Relaxed structures: In4GaSb5

In In4GaSb5, a fraction x of the Sb atoms was replaced by As. Every composition used one cell of 10 atoms with 5 of these sites, and the atoms and the lattice relaxed.

In4GaSb3As2 (Cm), relaxed in LDA (CP2K):
{"group": "Cm", "cell": {"a": 22.782, "b": 4.406, "c": 6.203, "beta": 105.6}, "sites": [["As", "2a", 0.0971, 0, 0.8529], ["As", "2a", 0.2971, 0, 0.0507], ["Ga", "2a", 0.0067, 0, 0.9944], ["In", "2a", 0.0961, 0.5, 0.6142], ["In", "2a", 0.1972, 0, 0.1871], ["In", "2a", 0.3032, 0.5, 0.8221], ["In", "2a", 0.3962, 0, 0.3833], ["Sb", "2a", 0.0001, 0.5, 0.224], ["Sb", "2a", 0.2, 0.5, 0.459], ["Sb", "2a", 0.4063, 0.5, 0.6622]]}

In4GaSb2As3 (Cm), relaxed in LDA (CP2K):
{"group": "Cm", "cell": {"a": 22.46, "b": 4.348, "c": 6.12, "beta": 105.72}, "sites": [["As", "2a", 0.094, 0, 0.3376], ["As", "2a", 0.1998, 0.5, 0.9428], ["As", "2a", 0.4062, 0.5, 0.1526], ["Ga", "2a", 0.4998, 0.5, 0.0196], ["In", "2a", 0.1029, 0.5, 0.5898], ["In", "2a", 0.1907, 0, 0.1747], ["In", "2a", 0.3035, 0.5, 0.8206], ["In", "2a", 0.4035, 0, 0.3931], ["Sb", "2a", 0.0029, 0.5, 0.7806], ["Sb", "2a", 0.2969, 0, 0.5385]]}

In4GaSbAs4 (Imm2), relaxed in LDA (CP2K):
{"group": "Imm2", "cell": {"a": 4.289, "b": 21.321, "c": 6.043}, "sites": [["As", "4d", 0, 0.0967, 0.2447], ["As", "4d", 0, 0.2971, 0.2427], ["Ga", "2a", 0, 0, 0.0261], ["In", "4d", 0, 0.1968, 0.9911], ["In", "4d", 0, 0.3972, 0.9943], ["Sb", "2b", 0, 0.5, 0.2783]]}
